Relaxed structures: MgNb2Ir3

In MgNb2Ir3, every Nb atom was replaced by Ti, Zr or Hf. Each began in the structure of MgNb2Ir3, and the atoms and the lattice relaxed within its symmetry.

MgNb2Ir3 (P4/mmm), relaxed in AM05 (VASP):
{"group": "P4/mmm", "cell": {"a": 2.919, "c": 10.854}, "sites": [["Ir", "1d", 0.5, 0.5, 0.5], ["Ir", "2h", 0.5, 0.5, 0.1643], ["Mg", "1a", 0, 0, 0], ["Nb", "2g", 0, 0, 0.3251]]}

MgNb2Ir3 (P4/mmm), relaxed in BEEF-vdW (VASP):
{"group": "P4/mmm", "cell": {"a": 2.964, "c": 10.93}, "sites": [["Ir", "1d", 0.5, 0.5, 0.5], ["Ir", "2h", 0.5, 0.5, 0.165], ["Mg", "1a", 0, 0, 0], ["Nb", "2g", 0, 0, 0.325]]}

MgNb2Ir3 (P4/mmm), relaxed in r2SCAN+D3(BJ)-ATM (our DFT code):
{"group": "P4/mmm", "cell": {"a": 2.943, "c": 10.752}, "sites": [["Ir", "1d", 0.5, 0.5, 0.5], ["Ir", "2h", 0.5, 0.5, 0.1635], ["Mg", "1a", 0, 0, 0], ["Nb", "2g", 0, 0, 0.3237]]}

MgNb2Ir3 (P4/mmm), relaxed in HSE06 (our DFT code):
{"group": "P4/mmm", "cell": {"a": 2.938, "c": 10.741}, "sites": [["Ir", "1d", 0.5, 0.5, 0.5], ["Ir", "2h", 0.5, 0.5, 0.1644], ["Mg", "1a", 0, 0, 0], ["Nb", "2g", 0, 0, 0.3237]]}

MgTi2Ir3 (P4/mmm), relaxed in PBEsol (our DFT code):
{"group": "P4/mmm", "cell": {"a": 2.981, "c": 9.98}, "sites": [["Ir", "1d", 0.5, 0.5, 0.5], ["Ir", "2h", 0.5, 0.5, 0.1804], ["Mg", "1a", 0, 0, 0], ["Ti", "2g", 0, 0, 0.3299]]}

MgTi2Ir3 (P4/mmm), relaxed in BEEF-vdW (VASP):
{"group": "P4/mmm", "cell": {"a": 3.025, "c": 10.066}, "sites": [["Ir", "1d", 0.5, 0.5, 0.5], ["Ir", "2h", 0.5, 0.5, 0.1801], ["Mg", "1a", 0, 0, 0], ["Ti", "2g", 0, 0, 0.3297]]}

MgTi2Ir3 (P4/mmm), relaxed in r2SCAN+D3(BJ)-ATM (our DFT code):
{"group": "P4/mmm", "cell": {"a": 2.994, "c": 9.941}, "sites": [["Ir", "1d", 0.5, 0.5, 0.5], ["Ir", "2h", 0.5, 0.5, 0.1783], ["Mg", "1a", 0, 0, 0], ["Ti", "2g", 0, 0, 0.3286]]}

MgTi2Ir3 (P4/mmm), relaxed in HSE06 (our DFT code):
{"group": "P4/mmm", "cell": {"a": 2.977, "c": 10.099}, "sites": [["Ir", "1d", 0.5, 0.5, 0.5], ["Ir", "2h", 0.5, 0.5, 0.1818], ["Mg", "1a", 0, 0, 0], ["Ti", "2g", 0, 0, 0.3293]]}

MgZr2Ir3 (P4/mmm), relaxed in BEEF-vdW (VASP):
{"group": "P4/mmm", "cell": {"a": 3.348, "c": 9.316}, "sites": [["Ir", "1d", 0.5, 0.5, 0.5], ["Ir", "2h", 0.5, 0.5, 0.1665], ["Mg", "1a", 0, 0, 0], ["Zr", "2g", 0, 0, 0.3238]]}

MgZr2Ir3 (P4/mmm), relaxed in r2SCAN+D3(BJ)-ATM (our DFT code):
{"group": "P4/mmm", "cell": {"a": 3.315, "c": 9.209}, "sites": [["Ir", "1d", 0.5, 0.5, 0.5], ["Ir", "2h", 0.5, 0.5, 0.1648], ["Mg", "1a", 0, 0, 0], ["Zr", "2g", 0, 0, 0.3231]]}

MgHf2Ir3 (P4/mmm), relaxed in AM05 (VASP):
{"group": "P4/mmm", "cell": {"a": 3.13, "c": 9.985}, "sites": [["Hf", "2g", 0, 0, 0.3236], ["Ir", "1d", 0.5, 0.5, 0.5], ["Ir", "2h", 0.5, 0.5, 0.1666], ["Mg", "1a", 0, 0, 0]]}

MgHf2Ir3 (P4/mmm), relaxed in r2SCAN+D3(BJ)-ATM (our DFT code):
{"group": "P4/mmm", "cell": {"a": 3.138, "c": 10.068}, "sites": [["Hf", "2g", 0, 0, 0.3222], ["Ir", "1d", 0.5, 0.5, 0.5], ["Ir", "2h", 0.5, 0.5, 0.1644], ["Mg", "1a", 0, 0, 0]]}

MgHf2Ir3 (P4/mmm), relaxed in HSE06 (our DFT code):
{"group": "P4/mmm", "cell": {"a": 3.125, "c": 10.213}, "sites": [["Hf", "2g", 0, 0, 0.3222], ["Ir", "1d", 0.5, 0.5, 0.5], ["Ir", "2h", 0.5, 0.5, 0.1656], ["Mg", "1a", 0, 0, 0]]}

MgHf2Ir3 (P4/mmm), held on the lattice of MgNb2Ir3, relaxed in r2SCAN (our DFT code):
{"group": "P4/mmm", "cell": {"a": 2.952, "c": 10.772}, "sites": [["Hf", "2g", 0, 0, 0.3241], ["Ir", "1d", 0.5, 0.5, 0.5], ["Ir", "2h", 0.5, 0.5, 0.1627], ["Mg", "1a", 0, 0, 0]]}

MgHf2Ir3 (P4/mmm), held on the lattice of MgNb2Ir3, relaxed in PBEsol (our DFT code):
{"group": "P4/mmm", "cell": {"a": 2.919, "c": 10.846}, "sites": [["Hf", "2g", 0, 0, 0.3251], ["Ir", "1d", 0.5, 0.5, 0.5], ["Ir", "2h", 0.5, 0.5, 0.1637], ["Mg", "1a", 0, 0, 0]]}

MgHf2Ir3 (P4/mmm), held on the lattice of MgNb2Ir3, relaxed in BEEF-vdW (VASP):
{"group": "P4/mmm", "cell": {"a": 2.964, "c": 10.931}, "sites": [["Hf", "2g", 0, 0, 0.3252], ["Ir", "1d", 0.5, 0.5, 0.5], ["Ir", "2h", 0.5, 0.5, 0.1645], ["Mg", "1a", 0, 0, 0]]}

MgHf2Ir3 (P4/mmm), held on the lattice of MgNb2Ir3, relaxed in r2SCAN+D3(BJ)-ATM (our DFT code):
{"group": "P4/mmm", "cell": {"a": 2.942, "c": 10.753}, "sites": [["Hf", "2g", 0, 0, 0.3239], ["Ir", "1d", 0.5, 0.5, 0.5], ["Ir", "2h", 0.5, 0.5, 0.1622], ["Mg", "1a", 0, 0, 0]]}

MgHf2Ir3 (P4/mmm), held on the lattice of MgNb2Ir3, relaxed in HSE06 (our DFT code):
{"group": "P4/mmm", "cell": {"a": 2.938, "c": 10.743}, "sites": [["Hf", "2g", 0, 0, 0.3236], ["Ir", "1d", 0.5, 0.5, 0.5], ["Ir", "2h", 0.5, 0.5, 0.1621], ["Mg", "1a", 0, 0, 0]]}
